Relaxed structures: HfS3

In HfS3, one Hf atom in 8 was replaced by Sc, Ti or Y. All runs used one cell of 32 atoms, in which the atoms and the lattice relaxed.

Sc substituting for Hf in HfS3 (P21/m), 1 in 8, relaxed in r2SCAN+D3(BJ):
32
Lattice="-5.1134 7.1487 -0.0198 -5.1134 -7.1487 -0.0198 3.9467 0 8.9626" pbc="T T T"
S -8.505 0.85 1.443
S -5.446 -2.642 1.488
S -3.392 -2.638 1.463
S -5.449 0.903 1.526
S -3.386 0.904 1.509
S -0.332 0.855 1.508
S -5.449 4.458 1.526
S -3.386 4.457 1.509
Sc -4.408 -4.468 3.1
Hf -4.412 -0.915 3.096
Hf 0.702 -0.872 3.116
Hf -4.412 2.681 3.123
S -1.839 -4.468 3.994
S -6.974 -0.894 3.965
S -1.861 -0.894 3.985
S -1.883 2.681 3.994
S -4.418 -2.664 4.945
S -4.419 0.885 4.949
S -4.419 4.476 4.949
S 0.695 0.877 4.965
Hf -1.875 -2.684 5.848
Hf -6.988 0.897 5.828
Hf -1.863 0.897 5.847
Hf -1.863 4.464 5.847
S -2.903 -4.468 7.414
S -0.827 -4.468 7.401
S -5.939 -0.894 7.375
S -2.9 -0.891 7.412
S -0.825 -0.893 7.395
S 2.213 -0.896 7.432
S -2.897 2.681 7.421
S -0.82 2.681 7.396

Sc substituting for Hf in HfS3 (P21/m), 1 in 8, relaxed in rVV10:
32
Lattice="-5.166 7.2355 -0.0412 -5.166 -7.2355 -0.0412 4.0245 0 9.0418" pbc="T T T"
S -3.392 -2.676 1.44
S -8.558 0.868 1.398
S -5.481 -2.682 1.466
S -5.485 0.914 1.5
S -3.387 0.914 1.483
S -0.315 0.873 1.507
S -5.485 4.513 1.5
S -3.387 4.512 1.483
Sc -4.427 -4.522 3.087
Hf -4.432 -0.929 3.084
Hf 0.734 -0.88 3.125
Hf -4.433 2.713 3.111
S -1.841 -4.522 4.013
S -7.026 -0.905 3.963
S -1.86 -0.904 4.004
S -1.88 2.713 4.012
S -4.447 -2.699 4.96
S -4.448 0.896 4.965
S 0.719 0.89 5.001
S -4.448 4.53 4.965
Hf -1.882 -6.328 5.893
Hf -1.882 -2.717 5.893
Hf -1.869 0.909 5.892
Hf -1.869 4.518 5.892
S -5.984 -0.905 7.417
S -2.93 -4.522 7.479
S -0.818 -4.522 7.464
S -2.928 -0.902 7.475
S -0.817 -0.904 7.458
S 2.238 -0.907 7.517
S -2.924 2.713 7.485
S -0.812 2.713 7.46

Ti substituting for Hf in HfS3 (P21/m), 1 in 8, relaxed in r2SCAN+D3(BJ):
32
Lattice="-5.0852 7.1417 -0.0156 -5.0852 -7.1417 -0.0156 3.9182 0 8.8953" pbc="T T T"
S -5.435 0.864 1.494
S -3.36 0.865 1.476
S -8.457 0.981 1.536
S -5.435 4.492 1.494
S -3.36 4.492 1.476
S -5.424 -2.767 1.567
S -3.372 -2.767 1.552
S -0.339 0.981 1.583
Hf -4.392 2.678 3.028
Ti -4.393 -4.464 3.069
Hf -4.392 -0.921 3.055
Hf 0.693 -0.864 3.071
S -1.87 -4.464 3.946
S -6.94 -0.893 3.939
S -1.84 2.678 3.948
S -1.854 -0.893 3.954
S -4.398 -2.735 4.877
S -4.398 0.893 4.89
S 0.687 0.95 4.893
S -4.398 4.463 4.89
Hf -1.863 -2.686 5.803
Hf -6.948 0.9 5.787
Hf -1.858 0.899 5.804
Hf -1.858 4.457 5.804
S -5.9 -0.89 7.332
S -0.815 -0.895 7.348
S -2.889 -4.464 7.379
S -0.812 -4.464 7.353
S -2.892 -0.894 7.367
S 2.193 -0.891 7.382
S -2.894 2.678 7.37
S -0.818 2.678 7.36

Ti substituting for Hf in HfS3 (P21/m), 1 in 8, relaxed in rVV10:
32
Lattice="-5.1411 7.2308 -0.0333 -5.1411 -7.2308 -0.0333 3.992 0 8.9784" pbc="T T T"
S -5.467 -2.802 1.549
S -3.381 -2.802 1.532
S -5.479 0.875 1.474
S -3.369 0.875 1.455
S -8.522 0.994 1.498
S -5.479 4.548 1.474
S -3.369 4.548 1.455
S -0.326 0.994 1.582
Hf -4.42 2.712 3.025
Ti -4.422 -4.519 3.068
Hf -4.42 -0.934 3.053
Hf 0.721 -0.874 3.087
S -7 -0.904 3.946
S -1.874 -4.519 3.971
S -1.859 -0.904 3.979
S -1.844 2.712 3.972
S -4.433 -2.769 4.9
S -4.432 0.904 4.912
S 0.708 0.962 4.933
S -4.432 4.519 4.912
Hf -7.014 0.912 5.819
Hf -1.873 -2.719 5.852
Hf -1.867 0.91 5.853
Hf -1.867 4.513 5.853
S -2.919 -4.519 7.447
S -0.807 -4.519 7.421
S -5.949 -0.901 7.381
S -2.921 -0.905 7.437
S -0.808 -0.907 7.414
S -2.925 2.712 7.438
S -0.813 2.712 7.428
S 2.22 -0.903 7.47

Y substituting for Hf in HfS3 (P21/m), 1 in 8, spin-polarized, relaxed in r2SCAN+D3(BJ):
32
Lattice="-5.1255 7.2322 -0.0179 -5.1255 -7.2322 -0.0179 3.9522 0 9.005" pbc="T T T"
S -5.465 -2.474 1.443
S -3.402 -2.464 1.411
S -8.528 0.656 1.393
S -0.34 0.666 1.461
S -3.406 0.979 1.544
S -3.406 4.445 1.544
S -5.459 0.976 1.56
S -5.459 4.448 1.56
Y -4.417 -4.52 3.012
Hf -4.425 -0.878 3.151
Hf 0.7 -0.93 3.169
Hf -4.425 2.712 3.209
S -1.819 -4.52 4.045
S -6.993 -0.903 4.007
S -1.867 -0.906 4.025
S -1.91 2.712 4.035
S -4.429 -2.641 4.979
S 0.697 0.833 4.997
S -4.431 0.902 5.007
S -4.431 4.522 5.007
Hf -1.885 -2.708 5.886
Hf -7.01 0.9 5.868
Hf -1.862 0.903 5.88
Hf -1.862 4.521 5.88
S -2.926 -4.52 7.426
S -0.85 -4.52 7.442
S -5.954 -0.911 7.399
S -2.903 -0.898 7.44
S -0.828 -0.897 7.417
S -2.893 2.712 7.443
S -0.816 2.712 7.412
S 2.223 -0.91 7.458

Y substituting for Hf in HfS3 (P21/m), 1 in 8, spin-polarized, relaxed in rVV10 (doubtful):
32
Lattice="-5.1777 7.3093 -0.0465 -5.1777 -7.3093 -0.0465 4.0423 0 9.086" pbc="T T T"
S -8.57 0.697 1.325
S -5.492 -2.533 1.404
S -3.393 -2.524 1.371
S -0.314 0.705 1.451
S -5.488 0.974 1.529
S -3.396 0.976 1.513
S -5.488 4.508 1.529
S -3.396 4.506 1.513
Y -4.429 -4.568 3.015
Hf -4.438 -0.893 3.122
Hf 0.74 -0.935 3.169
Hf -4.439 2.741 3.181
S -7.037 -0.913 3.991
S -1.859 -0.915 4.037
S -1.902 2.741 4.049
S -1.812 -4.568 4.06
S -4.45 -2.663 4.993
S 0.727 0.836 5.04
S -4.453 0.911 5.011
S -4.453 4.571 5.011
Hf -1.884 -6.4 5.927
Hf -1.884 -2.737 5.927
Hf -1.865 0.913 5.921
Hf -1.865 4.569 5.921
S -5.996 -0.922 7.433
S -2.946 -4.568 7.487
S -0.834 -4.568 7.502
S -2.927 -0.908 7.498
S -0.818 -0.906 7.479
S 2.251 -0.919 7.544
S -2.916 2.741 7.506
S -0.804 2.741 7.474
